Ag7TaO6 (R3)

This crystal was built from Li7TaO6 (R3) by replacing Li by Ag.

The geometry is from r2SCAN (our DFT code, 500 eV cutoff) under symmetry constraints. Single-point runs followed with the hybrid HSE06 (VASP). Values from PBEsol (our DFT code) follow a separate relaxation.

Computing times, on virtual CPUs of a shared AMD EPYC server
Method | k-points | One run
r2SCAN (our DFT code) | 5×5×5 | 1.8 min on 1 CPU
PBEsol (our DFT code) | 5×5×5 | 57 s on 1 CPU
r2SCAN+D3(BJ) (our DFT code) | 5×5×5 | 65 s on 1 CPU
OFR2 (VASP) | 5×5×5 | not given
HSE06 (VASP) | 3×3×3 | not given
DD-RSH-CAM (VASP) | 3×3×3 | not given
One run is the wall time to compute the 14-atom cell from scratch, at fixed geometry with those k-points, plus any analysis of its bands, orbitals and charges, which differs between methods. One run of DD-RSH-CAM (VASP) leaves out the run for its permittivity.

An atom moved by 1.0 Å as the cell relaxed, so its bonds may not be those that it was built with.

{"space_group": "R3 (No. 146, hexagonal axes)", "abc_angstrom": [6.626, 6.626, 17.451], "angles": [90, 90, 120], "sites": [["Ag", "3a", 0, 0, 0.972], ["Ag", "9b", 0.3829, 0.1429, 0.0926], ["Ag", "9b", 0.187, 0.3599, 0.2137], ["O", "9b", 0.0851, 0.6343, 0.1069], ["O", "9b", 0.2754, 0.0448, 0.3078], ["Ta", "3a", 0, 0, 0.3624]]}

Ta has 6 O at 1.95 to 2.06 Å.

Property | r2SCAN | HSE06 | PBEsol
Band gap (eV) | 0.63 | 1.54 | 0.32
Formation energy (eV/atom) | −0.804 | n/a | −0.654
Volume per atom (Å³) | 15.80 | n/a | 15.44
Harmonic-mean electron mass (m_e) | 0.476 | n/a | 0.474
Harmonic-mean hole mass (m_e) | 1.67 | n/a | 1.67
Highest TO phonon at Γ (cm⁻¹) | 716 | n/a | 700

In r2SCAN the gap is indirect; the valence edge is mainly O p and Ag d; the conduction edge is mainly Ag s and Ag d. The hybrid DD-RSH-CAM in the program VASP disagrees on the band gap, giving 2.01 eV.

At 0 K, r2SCAN finds a vibration that is very soft or unstable.